Relaxed structures: Zn2SSe

Films of Zn2SSe with (11-20) faces were cut to different thicknesses. Each has the bulk's composition, and bare surfaces. The in-plane lattice was held at the bulk's, and all atoms relaxed.

The (11-20) surface of Zn2SSe (P3m1), 4.0 Å film, relaxed in PBE:
16
Lattice="12.9364 0 0 0 6.839 0 0 0 14.9754" pbc="T T F"
Se 4.133 1.144 6.231
Se 7.433 5.777 6.267
S 10.646 1.168 6.442
S 0.913 3.276 6.502
Zn 6.36 0.919 7.127
Zn 12.8 1.364 7.156
Zn 3.061 3.045 7.239
Zn 9.634 6.103 7.188
Zn 3.061 6.464 7.736
Zn 9.634 2.684 7.788
Zn 6.36 4.338 7.849
Zn 12.8 4.783 7.819
S 10.646 4.588 8.533
S 0.913 6.696 8.473
Se 7.433 2.358 8.709
Se 4.133 4.564 8.744

The (11-20) surface of Zn2SSe (P3m1), 5.9 Å film, relaxed in PBE:
24
Lattice="12.9364 0 0 0 6.839 0 0 0 16.9509" pbc="T T F"
Se 3.978 0.973 6.267
Se 7.403 5.594 6.304
S 10.58 1.26 6.451
S 0.82 3.464 6.485
Zn 6.303 0.826 6.829
Zn 12.786 1.453 6.937
Zn 3.02 3.065 6.895
Zn 9.668 6.077 6.943
Zn 3.236 0.075 8.475
Se 7.375 2.279 8.475
Zn 9.888 2.274 8.475
Zn 0.121 4.536 8.475
Se 4.124 4.568 8.475
S 10.642 4.587 8.475
Zn 6.658 4.657 8.475
S 0.842 6.832 8.475
Zn 12.786 1.453 10.014
Zn 9.668 6.077 10.008
Zn 6.303 0.826 10.122
Zn 3.02 3.065 10.056
S 10.58 1.26 10.499
S 0.82 3.464 10.466
Se 7.403 5.594 10.647
Se 3.978 0.973 10.683

The (11-20) surface of Zn2SSe (P3m1), 7.9 Å film, relaxed in PBE:
32
Lattice="12.9364 0 0 0 6.839 0 0 0 18.9263" pbc="T T F"
Se 3.991 1.018 6.191
Se 7.404 5.638 6.256
S 10.574 1.22 6.459
S 0.799 3.414 6.508
Zn 6.285 0.833 6.883
Zn 12.751 1.43 7.045
Zn 2.991 3.037 6.983
Zn 9.63 6.076 7.058
Zn 3.203 0.032 8.298
Zn 6.565 4.615 8.308
Zn 9.86 2.311 8.385
Zn 0.077 4.556 8.398
Se 7.364 2.287 8.497
Se 4.075 4.557 8.522
S 10.622 4.588 8.538
S 0.832 6.82 8.521
Se 4.075 1.137 10.405
S 10.622 1.169 10.388
S 0.832 3.401 10.406
Se 7.364 5.706 10.429
Zn 0.077 1.136 10.528
Zn 9.86 5.731 10.542
Zn 6.565 1.196 10.619
Zn 3.203 3.452 10.628
Zn 9.63 2.656 11.869
Zn 12.751 4.849 11.881
Zn 2.991 6.457 11.943
Zn 6.285 4.252 12.044
S 0.799 6.834 12.418
S 10.574 4.639 12.467
Se 7.404 2.219 12.671
Se 3.991 4.438 12.735

The (11-20) surface of Zn2SSe (P3m1), 9.9 Å film, relaxed in PBE:
40
Lattice="12.9364 0 0 0 6.839 0 0 0 20.9018" pbc="T T F"
Se 3.96 0.995 6.202
Se 7.394 5.62 6.259
S 10.555 1.225 6.499
S 0.772 3.425 6.536
Zn 6.269 0.82 6.838
Zn 2.971 3.033 6.935
Zn 12.735 1.434 7.052
Zn 9.616 6.07 7.05
Zn 3.186 0.042 8.344
Zn 6.573 4.621 8.341
Se 7.358 2.29 8.432
Se 4.078 4.572 8.434
Zn 9.855 2.29 8.458
Zn 0.066 4.543 8.461
S 10.615 4.572 8.523
S 0.818 6.814 8.523
Se 4.022 1.118 10.451
Zn 0.065 1.153 10.451
Zn 6.497 1.168 10.451
S 10.617 1.179 10.451
S 0.812 3.428 10.451
Zn 3.192 3.447 10.451
Se 7.373 5.696 10.451
Zn 9.876 5.737 10.451
Zn 9.855 2.29 12.444
Zn 0.066 4.543 12.44
S 10.615 4.572 12.378
S 0.818 6.814 12.379
Se 7.358 2.29 12.469
Se 4.078 4.572 12.467
Zn 3.186 0.042 12.558
Zn 6.573 4.621 12.561
Zn 12.735 1.434 13.85
Zn 9.616 6.07 13.851
Zn 2.971 3.033 13.967
Zn 6.269 0.82 14.064
S 10.555 1.225 14.402
S 0.772 3.425 14.366
Se 7.394 5.62 14.643
Se 3.96 0.995 14.7
